SnPb3SSe3 (Pmm2)

This crystal was built from SnGe3STe3 (Pm; itself made from GeTe by substitution) by replacing Ge by Pb, then replacing Te by Se.

We optimised the atoms and lattice with plane-wave PBEsol in our DFT code, keeping the symmetry. We then ran the hybrid HISS (our DFT code) on the result. For comparison we relaxed it with the machine-learned potential PET-OMat-S and r2SCAN (VASP).

Computing times, on virtual CPUs of a shared AMD EPYC server
Method | k-points | One run
PBEsol (our DFT code) | 6×3×4 | 26 s on 1 CPU
r2SCAN (VASP) | 6×3×4 | not given
HISS (our DFT code) | 3×2×2 | 61 s on 1 CPU
HSE06 (PySCF) | 3×2×2 | not given
PET-OMat-S | n/a | 3.3 s on 1 CPU
One run is the wall time to compute the 8-atom cell from scratch, at fixed geometry with those k-points, plus any analysis of its bands, orbitals and charges, which differs between methods.

Spin-orbit coupling is left out of the properties listed below, though the crystal holds Pb. The formation energy's elemental references include the S8 molecule. HISS is a doubly range-separated hybrid on PBE, with exact exchange only at middle range.

The crystal is orthorhombic (Pmm2). Its primitive cell in extended XYZ format, in Å:
8
Lattice="4.2399 0 0.1447 0 8.4883 0 -0.2074 0 6.0768" pbc="T T T"
S 2.022 0 0.343
Pb 4.149 6.431 0.184
Pb 1.927 4.244 3.122
Pb 4.149 2.057 0.184
Sn 1.93 0 3.023
Se 4.045 6.417 3.25
Se 2.028 4.244 0.153
Se 4.045 2.072 3.25

Sn has 2 S at 2.68 to 3.40 and 4 Se at 2.97 Å.

Property | PBEsol | HISS | PET-OMat-S | r2SCAN
Band gap (eV) | 0.00 | 0.16 | n/a | 0.30
Formation energy (eV/atom) | −0.516 | n/a | −0.529 | −0.609
Volume per atom (Å³) | 27.37 | n/a | 29.07 | 28.59
Bulk modulus (GPa) | 51 | n/a | 41 | n/a
Shear modulus (GPa) | 26 | n/a | 18 | n/a
Debye temperature from elasticity (K) | 203 | n/a | 170 | n/a

It has no band gap in PBEsol.

The polar vibrations of monochalcogenides of Ge, Sn or Pb are sensitive to the pseudopotential, the basis and, with a narrow gap or none, the k-mesh. Under one functional, two programs can differ on them by tens of cm⁻¹, and even on whether the cell is stable, so a difference between methods needn't come from the functional. At 0 K, PBEsol finds no imaginary vibration at the zone centre.